Computed properties of La2CoO4 (I4/mmm)

The starting structure is that of La2NiO4 (I4/mmm), with Ni replaced by Co.

Structure relaxed by PBEsol in a DFT program. Relaxed separately: the machine-learned potential SevenNet-l3i5.

Computing times, on virtual CPUs of a shared Intel Xeon (Granite Rapids) server
Method | k-points | One run
PBEsol | 10×10×10 | 3.2 min on 2 CPUs
SevenNet-l3i5 | n/a | under 1 s on 1 CPU
One run is the wall time to compute the 7-atom cell from scratch, at fixed geometry with those k-points, plus any analysis of its bands, orbitals and charges, which differs between methods.

A machine-learned potential finds that this structure, once disturbed, distorts and gains at least 17 meV per atom. The density of states is a broadened average over interpolated bands, and can be 20% or more from the value at the Fermi level itself. PBEsol: This metal's phonons change too much with the k-mesh or smearing to give. PBEsol often misses the gap of magnetic compounds like this one. Bulk La2CoO4 was computed with parallel spins. At its relaxed geometry under PBEsol, the lower of two antiparallel starts ends within 15 meV per magnetic atom, so the true order is left open.

Property | PBEsol | SevenNet-l3i5
Formation energy (eV/atom) | −2.679 | n/a
Spin moment per atom (μB) | 0.22 | n/a
Volume per atom (Å³) | 12.84 | 13.89
Bulk modulus (GPa) | 167 | 122
Density of states at E_F (states/eV per atom) | 0.38 | n/a
Shear modulus (GPa) | 67 | 38

It has no band gap in PBEsol, and the states at the Fermi level are mainly Co d.

At 0 K, PBEsol finds it unstable, with imaginary vibration at the zone centre (down to 48i cm⁻¹).

The crystal is tetragonal (I4/mmm). Its primitive cell in extended XYZ format, in Å:
7
Lattice="0 -3.7659 0 -3.7659 0 0 1.8829 -1.8829 -6.3374" pbc="T T T"
O -1.883 -1.883 -4.086
O 0 -3.766 -2.252
O -1.883 0 0
O 0 -1.883 0
Co 0 0 0
La -1.883 -1.883 -1.737
La 0 -3.766 -4.601